Relaxed structures: TaMoS3Se

In TaMoS3Se, one Ta atom in 4 was replaced by Sc, In or Bi. All runs used one cell of 24 atoms, in which the atoms and the lattice relaxed.

Sc substituting for Ta in TaMoS3Se (P3m1), 1 in 4, relaxed in r2SCAN+D3(BJ) (VASP):
{"group": "P3m1", "cell": {"a": 6.623, "c": 12.394}, "sites": [["Mo", "1c", "2/3", "1/3", 0.7425], ["Mo", "3d", 0.1667, 0.3334, 0.7423], ["S", "1a", 0, 0, 0.6223], ["S", "1c", "2/3", "1/3", 0.1319], ["S", "1c", "2/3", "1/3", 0.3741], ["S", "3d", 0.1701, 0.3402, 0.3813], ["S", "3d", 0.1705, 0.3411, 0.124], ["S", "3d", 0.5002, 0.0004, 0.6223], ["Sc", "1a", 0, 0, 0.2521], ["Se", "1a", 0, 0, 0.8769], ["Se", "3d", 0.5001, 0.0002, 0.877], ["Ta", "3d", 0.0187, 0.5094, 0.2533]]}

Sc substituting for Ta in TaMoS3Se (P3m1), 1 in 4, relaxed in PBE+D3(BJ) (GPAW):
{"group": "P3m1", "cell": {"a": 6.575, "c": 12.116}, "sites": [["Mo", "1c", "2/3", "1/3", 0.7425], ["Mo", "3d", 0.1667, 0.3334, 0.7422], ["S", "1a", 0, 0, 0.6187], ["S", "1c", "2/3", "1/3", 0.127], ["S", "1c", "2/3", "1/3", 0.3784], ["S", "3d", 0.17, 0.3401, 0.3849], ["S", "3d", 0.1702, 0.3405, 0.1198], ["S", "3d", 0.5003, 0.0006, 0.6188], ["Sc", "1a", 0, 0, 0.2519], ["Se", "1a", 0, 0, 0.8813], ["Se", "3d", 0.5, 0.0001, 0.8814], ["Ta", "3d", 0.0145, 0.5072, 0.253]]}

In substituting for Ta in TaMoS3Se (P3m1), 1 in 4, relaxed in r2SCAN+D3(BJ) (VASP):
{"group": "P3m1", "cell": {"a": 6.633, "c": 12.427}, "sites": [["In", "1a", 0, 0, 0.2525], ["Mo", "1c", "2/3", "1/3", 0.7423], ["Mo", "3d", 0.1667, 0.3334, 0.7422], ["S", "1a", 0, 0, 0.6224], ["S", "1c", "2/3", "1/3", 0.1317], ["S", "1c", "2/3", "1/3", 0.3746], ["S", "3d", 0.1736, 0.3473, 0.3837], ["S", "3d", 0.174, 0.348, 0.1219], ["S", "3d", 0.5002, 0.0004, 0.6225], ["Se", "1a", 0, 0, 0.8763], ["Se", "3d", 0.5001, 0.0002, 0.8763], ["Ta", "3d", 0.0176, 0.5088, 0.2534]]}

In substituting for Ta in TaMoS3Se (P3m1), 1 in 4, relaxed in PBE+D3(BJ) (GPAW):
{"group": "P3m1", "cell": {"a": 6.588, "c": 12.141}, "sites": [["In", "1a", 0, 0, 0.2528], ["Mo", "1c", "2/3", "1/3", 0.7424], ["Mo", "3d", 0.1667, 0.3334, 0.7421], ["S", "1a", 0, 0, 0.6188], ["S", "1c", "2/3", "1/3", 0.1269], ["S", "1c", "2/3", "1/3", 0.3785], ["S", "3d", 0.1743, 0.3486, 0.117], ["S", "3d", 0.1744, 0.3488, 0.388], ["S", "3d", 0.5003, 0.0006, 0.6191], ["Se", "1a", 0, 0, 0.8809], ["Se", "3d", 0.5001, 0.0002, 0.8808], ["Ta", "3d", 0.0141, 0.5071, 0.253]]}

Bi substituting for Ta in TaMoS3Se (P3m1), 1 in 4, relaxed in r2SCAN+D3(BJ) (VASP):
{"group": "P3m1", "cell": {"a": 6.705, "c": 12.413}, "sites": [["Bi", "1a", 0, 0, 0.265], ["Mo", "1c", "2/3", "1/3", 0.7428], ["Mo", "3d", 0.1667, 0.3334, 0.7423], ["S", "1a", 0, 0, 0.623], ["S", "1c", "2/3", "1/3", 0.1286], ["S", "1c", "2/3", "1/3", 0.3702], ["S", "3d", 0.1778, 0.3555, 0.121], ["S", "3d", 0.1847, 0.3694, 0.3859], ["S", "3d", 0.5005, 0.0009, 0.6236], ["Se", "1a", 0, 0, 0.8756], ["Se", "3d", 0.0001, 0.5, 0.8758], ["Ta", "3d", 0.0178, 0.5089, 0.2497]]}

Bi substituting for Ta in TaMoS3Se (P3m1), 1 in 4, relaxed in PBE+D3(BJ) (GPAW):
{"group": "P3m1", "cell": {"a": 6.662, "c": 12.123}, "sites": [["Bi", "1a", 0, 0, 0.257], ["Mo", "1c", "2/3", "1/3", 0.7426], ["Mo", "3d", 0.1667, 0.3333, 0.7423], ["S", "1a", 0, 0, 0.6196], ["S", "1c", "2/3", "1/3", 0.126], ["S", "1c", "2/3", "1/3", 0.3764], ["S", "3d", 0.1802, 0.3604, 0.1158], ["S", "3d", 0.1832, 0.3665, 0.3894], ["S", "3d", 0.5004, 0.0008, 0.6201], ["Se", "1a", 0, 0, 0.8804], ["Se", "3d", 0.5001, 0.0003, 0.8802], ["Ta", "3d", 0.0133, 0.5067, 0.2514]]}
